Relaxed structures: WReO6

A uniaxial stress strained WReO6 along [100]. Positive strain is tensile. Indices refer to the conventional cell of the ordered crystal (Pmma). On the cubic axes of the simpler crystal in which Re and W aren't told apart, [100] is of the type <110>. The atoms and the rest of the lattice relaxed, so that the only stress is the imposed one.

WReO6 (Pmma), +1% uniaxial strain along [100], relaxed in PBEsol:
{"group": "Pmma", "cell": {"a": 5.387, "b": 3.772, "c": 10.601}, "sites": [["O", "2a", 0, 0, 0], ["O", "2c", 0, 0, 0.5], ["O", "2f", 0.25, 0.5, 0.3766], ["O", "2f", 0.25, 0.5, 0.8724], ["O", "4i", 0.0024, 0, 0.253], ["Re", "2e", 0.25, 0, 0.3761], ["W", "2e", 0.25, 0, 0.8744]]}

WReO6 (Pmma), +2% uniaxial strain along [100], relaxed in PBEsol:
{"group": "Pmma", "cell": {"a": 5.44, "b": 3.771, "c": 10.53}, "sites": [["O", "2a", 0, 0, 0], ["O", "2c", 0, 0, 0.5], ["O", "2f", 0.25, 0.5, 0.3766], ["O", "2f", 0.25, 0.5, 0.8723], ["O", "4i", 0.0027, 0, 0.2529], ["Re", "2e", 0.25, 0, 0.3761], ["W", "2e", 0.25, 0, 0.8744]]}

WReO6 (Pmma), +3% uniaxial strain along [100], relaxed in PBEsol:
{"group": "Pmma", "cell": {"a": 5.493, "b": 3.77, "c": 10.461}, "sites": [["O", "2a", 0, 0, 0], ["O", "2c", 0, 0, 0.5], ["O", "2f", 0.25, 0.5, 0.3767], ["O", "2f", 0.25, 0.5, 0.8723], ["O", "4i", 0.003, 0, 0.2527], ["Re", "2e", 0.25, 0, 0.3761], ["W", "2e", 0.25, 0, 0.8744]]}

WReO6 (Pmma), +3% uniaxial strain along [100], other dimensions held, relaxed in PBEsol:
{"group": "Pmma", "cell": {"a": 5.493, "b": 3.773, "c": 10.671}, "sites": [["O", "2a", 0, 0, 0], ["O", "2c", 0, 0, 0.5], ["O", "2f", 0.25, 0.5, 0.3766], ["O", "2f", 0.25, 0.5, 0.8725], ["O", "4i", 0.0029, 0, 0.253], ["Re", "2e", 0.25, 0, 0.3761], ["W", "2e", 0.25, 0, 0.8745]]}
